Hexagonal Na8MgIn3Pb4 from first principles

Na8MgIn3Pb4 was built from Na2MgPb (P63/mmc) by replacing 75% of the Mg by In in an ordered pattern.

The geometry is from PBE (420 eV cutoff) under symmetry constraints. Values from the machine-learned potential PET-OMAD-S follow a separate relaxation.

Computing times, on virtual CPUs of a shared Intel Xeon (Granite Rapids) server
Method | k-points | One run
PBE | 8×8×2 | 4.4 min on 1 CPU
PET-OMAD-S | n/a | under 1 s on 1 CPU
One run is the wall time to compute the 16-atom cell from scratch, at fixed geometry with those k-points, plus any analysis of its bands, orbitals and charges, which differs between methods.

An atom moved by 0.9 Å as the cell relaxed, so its bonds may not be those that it was built with. Its cell repeats the parent's along one axis only, so it is a superlattice, whose gap and energy can be far from those of a well-mixed alloy. A machine-learned potential finds that this structure, once disturbed, distorts and gains at least 12 meV per atom. The density of states is a broadened average over interpolated bands, and can be 20% or more from the value at the Fermi level itself.

The crystal is hexagonal (P-6m2). Its primitive cell in POSCAR format:
Na8MgIn3Pb4
1.0
5.2627 0 0
-2.6314 4.5576 0
0 0 20.2398
Na In Mg Pb
8 3 1 4
Direct
0.6667 0.3333 0.212
0.6667 0.3333 0.7079
0.3333 0.6667 0.2849
0.3333 0.6667 0.7935
0.3333 0.6667 0.4565
0.3333 0.6667 0.9651
0.6667 0.3333 0.038
0.6667 0.3333 0.5421
0 0 0.3291
0 0 0.9209
0 0 0.125
0 0 0.625
0.6667 0.3333 0.3775
0.6667 0.3333 0.8725
0.3333 0.6667 0.125
0.3333 0.6667 0.625

Method | Formation energy (eV/atom) | Volume per atom (Å³) | Bulk modulus (GPa) | Density of states within 0.4 eV of E_F (states/eV per atom)
PBE | −0.120 | 30.34 | n/a | 0.36
PET-OMAD-S | −0.125 | 29.58 | 20 | n/a

It has no band gap in PBE, and the states at the Fermi level are mainly Pb p and In p.

At 0 K, PET-OMAD-S finds a vibration that is very soft or unstable.